Relaxed structures: MnCoSn2O6

Biaxial strain was applied to MnCoSn2O6 in the (0001) plane. Positive strain is tensile. The atoms and the rest of the lattice relaxed, so that the only stress is the imposed one.

MnCoSn2O6 (R3), spin-polarized, relaxed in PBEsol (VASP):
{"group": "R3", "cell": {"a": 5.285, "c": 14.229}, "sites": [["Co", "3a", 0, 0, 0.3938], ["Mn", "3a", 0, 0, 0.6112], ["O", "9b", 0.0006, 0.6989, 0.4987], ["O", "9b", 0.0072, 0.3026, 0.0002], ["Sn", "3a", 0, 0, 0.1032], ["Sn", "3a", 0, 0, 0.8953]]}

MnCoSn2O6 (R3), -1.2% biaxial strain in the (0001) plane, spin-polarized, relaxed in PBEsol (VASP):
{"group": "R3", "cell": {"a": 5.221, "c": 14.417}, "sites": [["Co", "3a", 0, 0, 0.3948], ["Mn", "3a", 0, 0, 0.61], ["O", "9b", 0.0067, 0.3039, 0.0002], ["O", "9b", 0.0322, 0.6667, 0.1655], ["Sn", "3a", 0, 0, 0.1019], ["Sn", "3a", 0, 0, 0.8962]]}

MnCoSn2O6 (R3), -2.4% biaxial strain in the (0001) plane, spin-polarized, relaxed in PBEsol (VASP):
{"group": "R3", "cell": {"a": 5.158, "c": 14.612}, "sites": [["Co", "3a", 0, 0, 0.3959], ["Mn", "3a", 0, 0, 0.6087], ["O", "9b", 0.0061, 0.3054, 0.0002], ["O", "9b", 0.0326, 0.6674, 0.1656], ["Sn", "3a", 0, 0, 0.1006], ["Sn", "3a", 0, 0, 0.8972]]}

MnCoSn2O6 (R3), -3.6% biaxial strain in the (0001) plane, spin-polarized, relaxed in PBEsol (VASP):
{"group": "R3", "cell": {"a": 5.094, "c": 14.812}, "sites": [["Co", "3a", 0, 0, 0.3972], ["Mn", "3a", 0, 0, 0.6073], ["O", "9b", 0.0055, 0.3072, 0.0002], ["O", "9b", 0.0328, 0.6681, 0.1658], ["Sn", "3a", 0, 0, 0.0993], ["Sn", "3a", 0, 0, 0.8982]]}

MnCoSn2O6 (R3), -3.6% biaxial strain in the (0001) plane, other dimensions held, spin-polarized, relaxed in PBEsol (VASP):
{"group": "R3", "cell": {"a": 5.094, "c": 14.229}, "sites": [["Co", "3a", 0, 0, 0.3953], ["Mn", "3a", 0, 0, 0.6089], ["O", "9b", 0.0052, 0.3063, 0], ["O", "9b", 0.0358, 0.6675, 0.1659], ["Sn", "3a", 0, 0, 0.1017], ["Sn", "3a", 0, 0, 0.8964]]}
